Computed properties of TiRuNi2Si8 (Cmmm)

This crystal was modelled from TiCoNi2Si8 (Cmmm; itself made from NiSi2 by substitution) by replacing Co by Ru.

How was it computed?
The geometry is from PBEsol (VASP, 450 eV cutoff) under symmetry constraints. Values from the machine-learned potential PET-OMat-S follow a separate relaxation.

Computing times, on virtual CPUs of a shared server
Method | k-points | One run
PBEsol (VASP) | 5×5×9 | 2 min on 2 CPUs
PET-OMat-S | n/a | under 1 s on 1 CPU
One run is the wall time to compute the 12-atom cell from scratch, at fixed geometry with those k-points, plus any analysis of its bands, orbitals and charges, which differs between methods.

A machine-learned potential finds that this structure, once disturbed, distorts and gains at least 28 meV per atom. The density of states is a broadened average over interpolated bands, and can be 20% or more from the value at the Fermi level itself. The properties listed below are for a state with no moment on Ni.

What does the calculation predict?
Formation energy (eV/atom): PBEsol gives −0.390, PET-OMat-S gives −0.297
Volume per atom (Å³): PBEsol gives 14.06, PET-OMat-S gives 14.47
Bulk modulus (GPa): PET-OMat-S gives 141
Density of states within 0.4 eV of E_F (states/eV per atom): PBEsol gives 0.32

It has no band gap in PBEsol.

What is known of its stability?
At 0 K, PET-OMat-S finds it unstable, with imaginary vibration at the zone centre (down to 47i cm⁻¹).

Where are the atoms?
Orthorhombic, Cmmm (No. 65), with a = 7.021 Å, b = 13.095 Å, c = 3.670 Å
Si 4j (0, 0.1281, 1/2), 4j (0, 0.3636, 1/2), 8p (0.247, 0.1409, 0)
Ti 2b (0, 1/2, 0)
Ru 2a (0, 0, 0)
Ni 4f (1/4, 1/4, 1/2)